Relaxed structures: YOCl

In YOCl, a fraction x of the Cl atoms was replaced by Br. Every composition used one cell of 12 atoms with 4 of these sites, and the atoms and the lattice relaxed.

Y2O2BrCl (P4mm), relaxed in PBE (Quantum ESPRESSO):
{"group": "P4mm", "cell": {"a": 3.825, "c": 8.748}, "sites": [["Br", "1a", 0, 0, 0.3198], ["Cl", "1b", 0.5, 0.5, 0.6953], ["O", "2c", 0, 0.5, 0.9964], ["Y", "1a", 0, 0, 0.8655], ["Y", "1b", 0.5, 0.5, 0.1266]]}

YOBr (P4/nmm), relaxed in PBE (Quantum ESPRESSO):
{"group": "P4/nmm", "origin": 2, "cell": {"a": 3.85, "c": 9.267}, "sites": [["Br", "2c", 0.25, 0.25, 0.3039], ["O", "2a", 0.25, 0.75, 0], ["Y", "2c", 0.25, 0.25, 0.8779]]}
